Relaxed structures: NaAuSe2

One point defect at a time was put into NaAuSe2: Au vacancy; O interstitial; He interstitial. The perfect cell has 32 atoms. Its lattice was held, and the atoms relaxed.

A neutral Au vacancy in NaAuSe2 (P21/c), 32-atom cell, spin-polarized, relaxed in r2SCAN:
31
Lattice="5.2534 0 6.568 0 8.466 0 -8.7596 0 6.531" pbc="T T T"
Se 0.183 5.631 1.685
Se -1.002 1.347 1.751
Na -2.476 5.298 3.168
Au 1.189 7.337 3.218
Au -2.923 1.065 3.329
Na 0.755 3.112 3.427
Se 2.205 0.643 4.661
Se -4.927 0.654 4.694
Se -1.933 2.761 4.871
Se -4.751 4.894 5.125
Se -0.404 6.69 5.06
Se 1.5 5.123 5.586
Au 3.464 3.025 6.528
Au -6.769 5.348 6.499
Na -3.302 7.269 6.509
Na -0.109 1.043 6.589
Na -7.189 1.221 6.586
Au -3.742 3.14 6.574
Na 3.624 7.379 6.595
Se 1.333 3.773 7.548
Se -5.757 3.605 7.953
Se -2.741 1.426 8.086
Se -1.647 5.655 8.285
Se -5.628 7.879 8.321
Se 1.304 7.757 8.483
Na -4.162 5.428 9.679
Au -4.566 1.114 9.783
Na -1.01 3.208 9.785
Au -0.734 7.357 9.848
Se -3.601 2.858 11.298
Se -2.536 7.07 11.567

A neutral Au vacancy in NaAuSe2 (P21/c), 32-atom cell, spin-polarized, relaxed in PBEsol:
31
Lattice="5.2436 0 6.4516 0 8.3586 0 -8.8285 0 6.4835" pbc="T T T"
Se 0.199 5.534 1.633
Se -1.05 1.312 1.78
Na -2.461 5.243 3.142
Au 1.178 7.251 3.149
Au -2.967 1.05 3.329
Na 0.75 3.066 3.404
Se 2.193 0.65 4.599
Se -4.993 0.651 4.655
Se -1.982 2.742 4.85
Se -0.408 6.627 4.986
Se -4.799 4.845 5.063
Se 1.512 5.055 5.515
Au -6.82 5.287 6.418
Na -3.327 7.185 6.388
Na -0.142 1.044 6.518
Na -7.297 1.218 6.544
Au 3.406 2.992 6.468
Au -3.804 3.098 6.517
Na 3.619 7.253 6.456
Se 1.275 3.736 7.487
Se -5.824 3.546 7.873
Se -2.818 1.385 8.015
Se -1.612 5.544 8.094
Se -5.692 7.768 8.219
Se 1.284 7.643 8.354
Na -4.181 5.371 9.492
Au -4.653 1.112 9.685
Na -1.092 3.132 9.699
Au -0.762 7.248 9.677
Se -3.732 2.874 11.182
Se -2.58 6.999 11.369

A neutral O interstitial in NaAuSe2 (P21/c), 32-atom cell, relaxed in r2SCAN:
33
Lattice="5.2534 0 6.568 0 8.466 0 -8.7596 0 6.531" pbc="T T T"
Se -1.012 1.511 1.644
Se 0.133 5.742 1.699
Au -2.842 1.19 3.349
Na -2.445 5.396 3.256
Au 1.055 7.442 3.295
Na 0.722 3.197 3.397
Se -4.856 0.745 4.721
Se 2.089 0.724 4.733
Se -1.901 2.879 4.939
Se -0.75 7.08 5.026
Se -4.825 4.878 5.12
Se 2.313 4.952 5.156
Na -3.465 7.397 6.443
Au -6.8 5.393 6.516
Na 3.678 7.409 6.491
Na -7.222 1.176 6.609
Au -3.785 3.169 6.596
Au 3.294 3.201 6.621
Au 0.292 5.401 6.552
Na -0.184 1.163 6.674
Se -5.831 3.591 7.919
O -2.915 5.904 7.946
Se 1.281 3.624 7.991
Se -2.826 1.485 8.188
Se -1.342 5.495 8.44
Se -5.734 7.931 8.439
Se 1.431 7.885 8.474
Na -4.337 5.49 9.655
Au -4.673 1.185 9.881
Au -0.555 7.403 9.859
Na -1.029 2.937 10.03
Se -3.67 2.874 11.429
Se -2.459 7.093 11.49

A neutral O interstitial in NaAuSe2 (P21/c), 32-atom cell, relaxed in PBEsol:
33
Lattice="5.2436 0 6.4516 0 8.3586 0 -8.8285 0 6.4835" pbc="T T T"
Se 0.145 5.646 1.647
Se -1.05 1.471 1.652
Na -2.467 5.346 3.199
Au 1.059 7.348 3.221
Au -2.882 1.182 3.335
Na 0.694 3.148 3.363
Se -4.884 0.746 4.706
Se 2.077 0.732 4.663
Se -1.96 2.874 4.908
Se -0.751 7.024 4.921
Se -4.882 4.834 5.056
Se 2.295 4.907 5.06
Au -6.855 5.33 6.441
Au 0.272 5.346 6.438
Na -3.479 7.283 6.361
Na 3.668 7.31 6.367
Au -3.855 3.125 6.532
Au 3.262 3.164 6.532
Na -7.304 1.169 6.576
Na -0.228 1.17 6.597
Se -5.899 3.532 7.845
O -2.949 5.745 7.824
Se 1.241 3.568 7.881
Se -2.902 1.45 8.113
Se -1.351 5.394 8.317
Se -5.789 7.812 8.34
Se 1.387 7.78 8.339
Na -4.376 5.415 9.542
Au -0.594 7.312 9.72
Au -4.751 1.177 9.783
Na -1.106 2.88 9.929
Se -3.768 2.87 11.315
Se -2.504 7.04 11.323

A neutral He interstitial in NaAuSe2 (P21/c), 32-atom cell, relaxed in r2SCAN:
33
Lattice="5.2534 0 6.568 0 8.466 0 -8.7596 0 6.531" pbc="T T T"
Se -1.008 1.441 1.606
Se 0.14 5.679 1.662
Na -2.453 5.351 3.204
Au 1.03 7.405 3.245
Au -2.842 1.108 3.309
Na 0.714 3.141 3.355
Se -4.84 0.618 4.68
Se 2.068 0.68 4.685
Se -1.896 2.801 4.891
Se -0.732 7 4.993
Se -4.745 4.893 5.149
Se 2.304 4.891 5.131
Na -7.195 1.254 6.529
Au 0.308 5.311 6.515
Au -6.739 5.369 6.534
Na -3.339 7.306 6.509
Na 3.68 7.372 6.456
Na -0.178 1.104 6.648
Au -3.738 3.141 6.581
Au 3.304 3.131 6.586
Se -5.734 3.618 7.963
Se 1.304 3.561 7.958
Se -2.818 1.457 8.167
Se -1.478 5.569 8.23
Se -5.849 7.998 8.32
Se 1.422 7.813 8.429
He -3.383 7.253 8.987
Au -4.714 1.175 9.818
Na -4.166 5.286 9.801
Au -0.564 7.308 9.808
Na -0.977 3.063 9.911
Se -3.649 2.802 11.396
Se -2.409 7.044 11.523

A neutral He interstitial in NaAuSe2 (P21/c), 32-atom cell, relaxed in PBEsol:
33
Lattice="5.2436 0 6.4516 0 8.3586 0 -8.8285 0 6.4835" pbc="T T T"
Se -1.041 1.391 1.626
Se 0.151 5.58 1.609
Na -2.467 5.297 3.154
Au 1.026 7.305 3.179
Au -2.882 1.099 3.303
Na 0.687 3.09 3.327
Se 2.055 0.679 4.622
Se -4.887 0.625 4.654
Se -1.95 2.795 4.866
Se -0.736 6.936 4.907
Se 2.291 4.832 5.043
Se -4.796 4.851 5.089
Na 3.673 7.267 6.33
Au 0.295 5.244 6.409
Na -3.353 7.21 6.392
Na -7.266 1.245 6.5
Au -3.798 3.108 6.527
Au 3.277 3.083 6.505
Au -6.793 5.307 6.458
Na -0.221 1.105 6.583
Se 1.273 3.5 7.86
Se -5.802 3.556 7.889
Se -2.891 1.431 8.102
Se -1.499 5.475 8.095
Se -5.901 7.859 8.237
Se 1.388 7.705 8.299
He -3.422 7.136 8.796
Au -4.792 1.16 9.723
Na -4.256 5.249 9.671
Au -0.603 7.213 9.658
Na -1.044 3.017 9.806
Se -3.746 2.793 11.283
Se -2.455 6.987 11.346
